Relaxed structures: Mg2CdTe3

In Mg2CdTe3, a fraction x of the Te atoms was replaced by Se. Every composition used one cell of 12 atoms with 6 of these sites, and the atoms and the lattice relaxed.

Mg2CdTe3 (Cc), relaxed in TM (VASP):
{"group": "Cc", "cell": {"a": 7.896, "b": 13.676, "c": 7.905, "beta": 109.53}, "sites": [["Cd", "4a", 0.0018, 0.4159, 0.9998], ["Mg", "4a", 0, 0.083, 0.9991], ["Mg", "4a", 0.0018, 0.2496, 0.4992], ["Te", "4a", 0.3733, 0.0853, 0.121], ["Te", "4a", 0.3749, 0.2526, 0.6263], ["Te", "4a", 0.3809, 0.4165, 0.1264]]}

Mg2CdTe3 (Cc), relaxed in LDA (SIESTA):
{"group": "Cc", "cell": {"a": 7.812, "b": 13.525, "c": 7.827, "beta": 109.6}, "sites": [["Cd", "4a", 0.0016, 0.4156, 0.9992], ["Mg", "4a", 0.0002, 0.0827, 0.9992], ["Mg", "4a", 0.0015, 0.2511, 0.4995], ["Te", "4a", 0.3751, 0.0829, 0.1233], ["Te", "4a", 0.3761, 0.2513, 0.6255], ["Te", "4a", 0.3783, 0.4158, 0.1251]]}

Mg4Cd2Te5Se (P1), relaxed in PBEsol (our DFT code):
12
Lattice="3.9024 -6.7644 0.0003 3.9044 6.7656 0.0019 -2.6091 0.0004 7.3644" pbc="T T T"
Cd 3.874 -1.03 0.023
Mg 3.851 3.242 0.049
Mg 4.052 -5.639 0.052
Te 2.607 -3.396 0.901
Te 6.546 -1.139 0.904
Se 2.603 1.143 0.905
Cd 2.613 1.146 3.574
Mg 2.608 -3.374 3.67
Mg 2.584 5.642 3.673
Te 1.292 -1.107 4.579
Te 5.219 1.14 4.624
Te 1.297 3.381 4.628

Mg4Cd2Te5Se (P1), relaxed in LDA (SIESTA):
12
Lattice="3.8546 -6.6853 0 3.8705 6.6945 0.0012 -2.5827 -0.0024 7.2811" pbc="T T T"
Cd 3.832 -1.016 0.033
Mg 3.821 3.202 0.041
Mg 3.998 -5.579 0.05
Te 2.581 -3.349 0.889
Te 6.472 -1.128 0.888
Se 2.579 1.123 0.898
Cd 2.586 1.135 3.524
Mg 2.571 -3.324 3.633
Mg 2.568 5.584 3.633
Te 1.282 -1.077 4.542
Te 5.154 1.137 4.567
Te 1.29 3.341 4.566

Mg2CdTeSe2 (Cc), relaxed in PBEsol (our DFT code):
{"group": "Cc", "cell": {"a": 7.511, "b": 13.035, "c": 7.515, "beta": 109.4}, "sites": [["Cd", "4a", 0.4881, 0.0835, 0.493], ["Mg", "4a", 0.0073, 0.2604, 0.492], ["Mg", "4a", 0.0115, 0.0943, 0.0145], ["Se", "4a", 0.3718, 0.2487, 0.6276], ["Se", "4a", 0.3727, 0.085, 0.1195], ["Te", "4a", 0.3814, 0.414, 0.1252]]}

Mg2CdTeSe2 (Cc), relaxed in TM (VASP):
{"group": "Cc", "cell": {"a": 7.494, "b": 13.034, "c": 7.517, "beta": 109.42}, "sites": [["Cd", "4a", 0.4878, 0.0837, 0.4926], ["Mg", "4a", 0.0075, 0.2599, 0.4918], ["Mg", "4a", 0.0111, 0.0944, 0.0147], ["Se", "4a", 0.3715, 0.25, 0.6289], ["Se", "4a", 0.3716, 0.0865, 0.1174], ["Te", "4a", 0.3833, 0.4142, 0.1263]]}

Mg2CdTeSe2 (Cc), relaxed in LDA (SIESTA):
{"group": "Cc", "cell": {"a": 7.455, "b": 12.898, "c": 7.446, "beta": 109.48}, "sites": [["Cd", "4a", 0.4877, 0.0841, 0.4934], ["Mg", "4a", 0.0074, 0.2611, 0.4927], ["Mg", "4a", 0.012, 0.0933, 0.0135], ["Se", "4a", 0.3722, 0.249, 0.6272], ["Se", "4a", 0.3736, 0.0838, 0.121], ["Te", "4a", 0.38, 0.4135, 0.124]]}

Mg4Cd2TeSe5 (P1), relaxed in r2SCAN (our DFT code):
12
Lattice="3.7314 -6.457 0.001 3.7221 6.4517 0.0052 -2.4871 0.0041 7.0329" pbc="T T T"
Se 2.467 1.136 0.844
Te 2.478 -3.291 0.895
Se 6.274 -1.091 0.915
Cd 2.5 1.107 3.516
Mg 2.493 5.38 3.505
Mg 2.491 -3.234 3.657
Se 1.227 -1.085 4.349
Se 5.029 1.035 4.41
Se 1.228 3.296 4.407
Mg 1.315 -5.52 6.981
Cd 1.299 -0.987 7.011
Mg 1.128 3.248 6.979

Mg4Cd2TeSe5 (P1), relaxed in LDA (SIESTA):
12
Lattice="3.669 -6.3722 0.0006 3.6821 6.3797 0 -2.4581 -0.0029 6.9449" pbc="T T T"
Te 2.452 -3.226 0.873
Se 6.168 -1.074 0.889
Se 2.443 1.106 0.856
Cd 2.464 1.091 3.473
Mg 2.462 5.318 3.454
Mg 2.444 -3.181 3.602
Se 1.211 -1.045 4.307
Se 4.94 1.039 4.342
Se 1.226 3.237 4.34
Mg 1.28 -5.455 6.897
Cd 1.274 -0.969 6.916
Mg 1.117 3.187 6.89

Mg2CdSe3 (Cc), relaxed in TM (VASP):
{"group": "Cc", "cell": {"a": 7.319, "b": 12.678, "c": 7.326, "beta": 109.5}, "sites": [["Cd", "4a", 0.498, 0.0853, 0.4998], ["Mg", "4a", 0.0002, 0.0827, 0.001], ["Mg", "4a", 0.4981, 0.2513, 0.001], ["Se", "4a", 0.1141, 0.0833, 0.3714], ["Se", "4a", 0.1272, 0.2443, 0.8718], ["Se", "4a", 0.1297, 0.4123, 0.3832]]}

Mg2CdSe3 (Cc), relaxed in LDA (SIESTA):
{"group": "Cc", "cell": {"a": 7.271, "b": 12.584, "c": 7.286, "beta": 109.62}, "sites": [["Cd", "4a", 0.0017, 0.415, 0.9996], ["Mg", "4a", 0.0001, 0.0826, 0.9991], ["Mg", "4a", 0.0016, 0.25, 0.4992], ["Se", "4a", 0.3727, 0.0853, 0.1199], ["Se", "4a", 0.3744, 0.2538, 0.627], ["Se", "4a", 0.3824, 0.4162, 0.127]]}
